Relaxed structures: PtPdCuSn

In PtPdCuSn, one Pt atom in 8 was replaced by Co, Ga or Ag. All runs used one cell of 32 atoms, in which the atoms and the lattice relaxed.

PtPdCuSn (I-4m2), relaxed in PBEsol:
{"group": "I-4m2", "cell": {"a": 4.024, "c": 7.489}, "sites": [["Cu", "2d", 0, 0.5, 0.75], ["Pd", "2a", 0, 0, 0], ["Pt", "2b", 0, 0, 0.5], ["Sn", "2c", 0, 0.5, 0.25]]}

PtPdCuSn (I-4m2), relaxed in HSE06:
{"group": "I-4m2", "cell": {"a": 4.07, "c": 7.453}, "sites": [["Cu", "2d", 0, 0.5, 0.75], ["Pd", "2a", 0, 0, 0], ["Pt", "2b", 0, 0, 0.5], ["Sn", "2c", 0, 0.5, 0.25]]}

Co substituting for Pt in PtPdCuSn (I-4m2), 1 in 8, relaxed in r2SCAN:
{"group": "I-4m2", "cell": {"a": 8.111, "c": 14.83}, "sites": [["Co", "2b", 0, 0, 0.5], ["Cu", "8i", 0, 0.2454, 0.6227], ["Cu", "8i", 0, 0.2527, 0.1252], ["Pd", "2c", 0, 0.5, 0.25], ["Pd", "2d", 0, 0.5, 0.75], ["Pd", "4e", 0, 0, 0.2486], ["Pd", "8g", 0.2484, 0.2484, 0.5], ["Pt", "2a", 0, 0, 0], ["Pt", "4f", 0, 0.5, 0.0001], ["Pt", "8h", 0.2492, 0.2508, 0.25], ["Sn", "8i", 0, 0.2417, 0.3779], ["Sn", "8i", 0, 0.2504, 0.875]]}

Co substituting for Pt in PtPdCuSn (I-4m2), 1 in 8, relaxed in PBEsol:
{"group": "I-4m2", "cell": {"a": 8.045, "c": 14.837}, "sites": [["Co", "2b", 0, 0, 0.5], ["Cu", "8i", 0, 0.2462, 0.6229], ["Cu", "8i", 0, 0.2528, 0.1252], ["Pd", "2c", 0, 0.5, 0.25], ["Pd", "2d", 0, 0.5, 0.75], ["Pd", "4e", 0, 0, 0.2486], ["Pd", "8g", 0.2487, 0.2487, 0.5], ["Pt", "2a", 0, 0, 0], ["Pt", "4f", 0, 0.5, 0.0002], ["Pt", "8h", 0.2491, 0.2509, 0.25], ["Sn", "8i", 0, 0.2415, 0.3779], ["Sn", "8i", 0, 0.2504, 0.875]]}

Co substituting for Pt in PtPdCuSn (I-4m2), 1 in 8, relaxed in HSE06:
{"group": "I-4m2", "cell": {"a": 8.136, "c": 14.762}, "sites": [["Co", "2b", 0, 0, 0.5], ["Cu", "8i", 0, 0.2457, 0.6231], ["Cu", "8i", 0, 0.2522, 0.125], ["Pd", "2c", 0, 0.5, 0.25], ["Pd", "2d", 0, 0.5, 0.75], ["Pd", "4e", 0, 0, 0.2489], ["Pd", "8g", 0.2483, 0.2483, 0.5], ["Pt", "2a", 0, 0, 0], ["Pt", "4f", 0, 0.5, 0.5002], ["Pt", "8h", 0.2493, 0.2507, 0.25], ["Sn", "8i", 0, 0.242, 0.3778], ["Sn", "8i", 0, 0.2501, 0.875]]}

Ga substituting for Pt in PtPdCuSn (I-4m2), 1 in 8, relaxed in r2SCAN:
{"group": "I-4m2", "cell": {"a": 8.062, "c": 15.272}, "sites": [["Cu", "8i", 0, 0.2461, 0.6283], ["Cu", "8i", 0, 0.2476, 0.1212], ["Ga", "2b", 0, 0, 0.5], ["Pd", "2c", 0, 0.5, 0.25], ["Pd", "2d", 0, 0.5, 0.75], ["Pd", "4e", 0, 0, 0.2448], ["Pd", "8g", 0.2351, 0.2351, 0.5], ["Pt", "2a", 0, 0, 0], ["Pt", "4f", 0, 0.5, 0.0002], ["Pt", "8h", 0.2474, 0.2526, 0.75], ["Sn", "8i", 0, 0.2515, 0.8783], ["Sn", "8i", 0, 0.2556, 0.3688]]}

Ga substituting for Pt in PtPdCuSn (I-4m2), 1 in 8, relaxed in PBEsol:
{"group": "I-4m2", "cell": {"a": 7.97, "c": 15.359}, "sites": [["Cu", "8i", 0, 0.2463, 0.6281], ["Cu", "8i", 0, 0.2473, 0.1216], ["Ga", "2b", 0, 0, 0.5], ["Pd", "2c", 0, 0.5, 0.25], ["Pd", "2d", 0, 0.5, 0.75], ["Pd", "4e", 0, 0, 0.2458], ["Pd", "8g", 0.2363, 0.2363, 0.5], ["Pt", "2a", 0, 0, 0], ["Pt", "4f", 0, 0.5, 0.0001], ["Pt", "8h", 0.2477, 0.2523, 0.75], ["Sn", "8i", 0, 0.2516, 0.8777], ["Sn", "8i", 0, 0.2562, 0.3693]]}

Ga substituting for Pt in PtPdCuSn (I-4m2), 1 in 8, relaxed in HSE06:
{"group": "I-4m2", "cell": {"a": 8.132, "c": 15.067}, "sites": [["Cu", "8i", 0, 0.247, 0.6285], ["Cu", "8i", 0, 0.2479, 0.1211], ["Ga", "2b", 0, 0, 0.5], ["Pd", "2c", 0, 0.5, 0.25], ["Pd", "2d", 0, 0.5, 0.75], ["Pd", "4e", 0, 0, 0.2448], ["Pd", "8g", 0.2346, 0.2346, 0.5], ["Pt", "2a", 0, 0, 0], ["Pt", "4f", 0, 0.5, 0.5001], ["Pt", "8h", 0.2473, 0.2527, 0.75], ["Sn", "8i", 0, 0.2508, 0.8786], ["Sn", "8i", 0, 0.2563, 0.3683]]}

Ag substituting for Pt in PtPdCuSn (I-4m2), 1 in 8, relaxed in r2SCAN:
{"group": "I-4m2", "cell": {"a": 8.161, "c": 14.918}, "sites": [["Ag", "2b", 0, 0, 0.5], ["Cu", "8i", 0, 0.2476, 0.124], ["Cu", "8i", 0, 0.2514, 0.6271], ["Pd", "2c", 0, 0.5, 0.25], ["Pd", "2d", 0, 0.5, 0.75], ["Pd", "4e", 0, 0, 0.2519], ["Pd", "8g", 0.2464, 0.2464, 0.5], ["Pt", "2a", 0, 0, 0], ["Pt", "4f", 0, 0.5, 0.5018], ["Pt", "8h", 0.2487, 0.2513, 0.75], ["Sn", "8i", 0, 0.2485, 0.8758], ["Sn", "8i", 0, 0.2565, 0.3725]]}

Ag substituting for Pt in PtPdCuSn (I-4m2), 1 in 8, relaxed in PBEsol:
{"group": "I-4m2", "cell": {"a": 8.026, "c": 15.143}, "sites": [["Ag", "2b", 0, 0, 0.5], ["Cu", "8i", 0, 0.2479, 0.1241], ["Cu", "8i", 0, 0.2508, 0.6271], ["Pd", "2c", 0, 0.5, 0.25], ["Pd", "2d", 0, 0.5, 0.75], ["Pd", "4e", 0, 0, 0.2509], ["Pd", "8g", 0.2472, 0.2472, 0.5], ["Pt", "2a", 0, 0, 0], ["Pt", "4f", 0, 0.5, 0.5015], ["Pt", "8h", 0.249, 0.251, 0.75], ["Sn", "8i", 0, 0.2493, 0.8757], ["Sn", "8i", 0, 0.2556, 0.373]]}

Ag substituting for Pt in PtPdCuSn (I-4m2), 1 in 8, relaxed in HSE06:
{"group": "I-4m2", "cell": {"a": 8.144, "c": 15.008}, "sites": [["Ag", "2b", 0, 0, 0.5], ["Cu", "8i", 0, 0.2473, 0.1241], ["Cu", "8i", 0, 0.2513, 0.627], ["Pd", "2c", 0, 0.5, 0.25], ["Pd", "2d", 0, 0.5, 0.75], ["Pd", "4e", 0, 0, 0.2512], ["Pd", "8g", 0.2467, 0.2467, 0.5], ["Pt", "2a", 0, 0, 0], ["Pt", "4f", 0, 0.5, 0.501], ["Pt", "8h", 0.2487, 0.2513, 0.75], ["Sn", "8i", 0, 0.2492, 0.8761], ["Sn", "8i", 0, 0.2571, 0.372]]}
